Li2Ga2Se3Te (R3m)

Li2Ga2Se3Te was derived from In2Ga2Se3Te (R3m; itself made from InSe by substitution) by replacing In by Li.

Structure relaxed by PBE+D3(BJ) in a DFT program.

Computing times, on virtual CPUs of a shared Intel Xeon (Granite Rapids) server
Method | k-points | One run
PBE+D3(BJ) | 10×10×10 | 3 min on 2 CPUs
One run is the wall time to compute the 8-atom cell from scratch, at fixed geometry with those k-points, plus any analysis of its bands, orbitals and charges, which differs between methods.

An atom moved by 1.5 Å as the cell relaxed, so its bonds may not be those that it was built with. A machine-learned potential finds that this structure, once disturbed, distorts and gains at least 213 meV per atom. The density of states is a broadened average over interpolated bands, and can be 20% or more from the value at the Fermi level itself.

The crystal is trigonal (R3m). Its primitive cell in POSCAR format:
Li2Ga2Se3Te
1.0
-3.6977 0 0
1.8488 -3.2023 0
-1.8488 1.0674 15.1089
Ga Se Li Te
2 3 2 1
Direct
0.0604 0.9396 0.8186
0.5444 0.4556 0.3669
0.4229 0.5771 0.7313
0.8401 0.1599 0.4796
0.9115 0.0885 0.2655
0.004 0.996 0.9879
0.477 0.523 0.5689
0.2973 0.7027 0.1081

Property | PBE+D3(BJ)
Formation energy (eV/atom) | −0.383
Volume per atom (Å³) | 22.36
Density of states at E_F (states/eV per atom) | 0.51

It has no band gap in PBE+D3(BJ), and the states at the Fermi level are mainly Se p and Te p.